Relaxed structures: NbVP2

In NbVP2, every Nb atom was replaced by Cr, Mo, Hf or Ta. Each began in the structure of NbVP2, and the atoms and the lattice relaxed within its symmetry.

MoVP2 (Imm2), held on the lattice of NbVP2, relaxed in PBE (GPAW):
{"group": "Imm2", "cell": {"a": 3.246, "b": 3.287, "c": 11.053}, "sites": [["Mo", "2a", 0, 0, 0.2493], ["P", "2a", 0, 0, 0.8356], ["P", "2b", 0, 0.5, 0.0786], ["V", "2b", 0, 0.5, 0.5025]]}
